Relaxed structures: Ta2Co

Biaxial strain was applied to Ta2Co in the (110) plane. Positive strain is tensile. The atoms and the rest of the lattice relaxed, so that the only stress is the imposed one.

Ta2Co (I4/mcm), -2% biaxial strain in the (110) plane, relaxed in r2SCAN+SOC:
{"group": "Fmmm", "cell": {"a": 4.865, "b": 8.422, "c": 8.784}, "sites": [["Co", "8f", 0.25, 0.25, 0.25], ["Ta", "8h", 0, 0.162, 0.5], ["Ta", "8i", 0, 0, 0.1597]]}

Ta2Co (I4/mcm), -2% biaxial strain in the (110) plane, relaxed in HSE06:
{"group": "Fmmm", "cell": {"a": 4.905, "b": 8.375, "c": 8.762}, "sites": [["Co", "8f", 0.25, 0.25, 0.25], ["Ta", "8h", 0, 0.1622, 0.5], ["Ta", "8i", 0, 0, 0.1603]]}

Ta2Co (I4/mcm), -1% biaxial strain in the (110) plane, relaxed in r2SCAN+SOC:
{"group": "Fmmm", "cell": {"a": 4.915, "b": 8.508, "c": 8.688}, "sites": [["Co", "8f", 0.25, 0.25, 0.25], ["Ta", "8h", 0, 0.1618, 0.5], ["Ta", "8i", 0, 0, 0.1606]]}

Ta2Co (I4/mcm), -1% biaxial strain in the (110) plane, relaxed in HSE06:
{"group": "Fmmm", "cell": {"a": 4.955, "b": 8.461, "c": 8.656}, "sites": [["Co", "8f", 0.25, 0.25, 0.25], ["Ta", "8h", 0, 0.1622, 0.5], ["Ta", "8i", 0, 0, 0.1611]]}

Ta2Co (I4/mcm), +1% biaxial strain in the (110) plane, relaxed in r2SCAN+SOC:
{"group": "Fmmm", "cell": {"a": 5.014, "b": 8.5, "c": 8.68}, "sites": [["Co", "8f", 0.25, 0.25, 0.25], ["Ta", "8h", 0, 0.1624, 0], ["Ta", "8i", 0, 0, 0.3389]]}

Ta2Co (I4/mcm), +1% biaxial strain in the (110) plane, relaxed in HSE06:
{"group": "Fmmm", "cell": {"a": 5.055, "b": 8.433, "c": 8.632}, "sites": [["Co", "8f", 0.25, 0.25, 0.25], ["Ta", "8h", 0, 0.1627, 0], ["Ta", "8i", 0, 0, 0.3384]]}

Ta2Co (I4/mcm), +2% biaxial strain in the (110) plane, relaxed in r2SCAN+SOC:
{"group": "Fmmm", "cell": {"a": 5.063, "b": 8.404, "c": 8.766}, "sites": [["Co", "8f", 0.25, 0.25, 0.25], ["Ta", "8h", 0, 0.1632, 0], ["Ta", "8i", 0, 0, 0.3393]]}

Ta2Co (I4/mcm), +2% biaxial strain in the (110) plane, relaxed in HSE06:
{"group": "Fmmm", "cell": {"a": 5.105, "b": 8.328, "c": 8.717}, "sites": [["Co", "8f", 0.25, 0.25, 0.25], ["Ta", "8h", 0, 0.1634, 0], ["Ta", "8i", 0, 0, 0.3387]]}

Ta2Co (I4/mcm), +2% biaxial strain in the (110) plane, other dimensions held, relaxed in r2SCAN+SOC:
{"group": "Fmmm", "cell": {"a": 5.063, "b": 8.594, "c": 8.766}, "sites": [["Co", "8f", 0.25, 0.25, 0.25], ["Ta", "8h", 0, 0.1628, 0], ["Ta", "8i", 0, 0, 0.3384]]}

Ta2Co (I4/mcm), +2% biaxial strain in the (110) plane, other dimensions held, relaxed in HSE06:
{"group": "Fmmm", "cell": {"a": 5.105, "b": 8.546, "c": 8.717}, "sites": [["Co", "8f", 0.25, 0.25, 0.25], ["Ta", "8h", 0, 0.1631, 0], ["Ta", "8i", 0, 0, 0.338]]}
